Relaxed structures: SnGeSTe

Films of SnGeSTe with (11-20) faces were cut to different thicknesses. Each has the bulk's composition, and bare surfaces. The in-plane lattice was held at the bulk's, and all atoms relaxed.

The (11-20) surface of SnGeSTe (R3m), 4.1 Å film, relaxed in PBEsol (GPAW):
8
Lattice="7.2236 -0.003 0 -2.3316 6.7196 0 0 0 15.0521" pbc="T T F"
Sn 3.46 0.073 6.549
Te 3.873 4.982 6.509
Ge -1.061 3.331 6.661
S 1.266 1.547 6.981
S 0.101 4.907 8.071
Ge -2.226 6.691 8.391
Te 5.039 1.623 8.543
Sn 2.294 3.433 8.503

The (11-20) surface of SnGeSTe (R3m), 8.2 Å film, relaxed in PBEsol (GPAW):
16
Lattice="7.2236 -0.003 0 -2.3316 6.7196 0 0 0 19.1564" pbc="T T F"
Te 3.897 5.003 6.402
Sn 1.009 6.665 6.546
Ge -1.017 3.507 6.707
S 1.267 1.518 6.767
Ge -2.202 6.702 8.29
Te 5.037 1.622 8.396
Sn 2.34 3.348 8.364
S 0.083 4.943 8.358
S 1.249 1.583 10.799
Te 3.871 4.982 10.761
Sn 1.174 6.708 10.793
Ge -1.036 3.342 10.866
Ge 0.148 0.147 12.449
S 0.102 4.877 12.389
Sn 2.175 3.305 12.61
Te 5.063 1.643 12.754
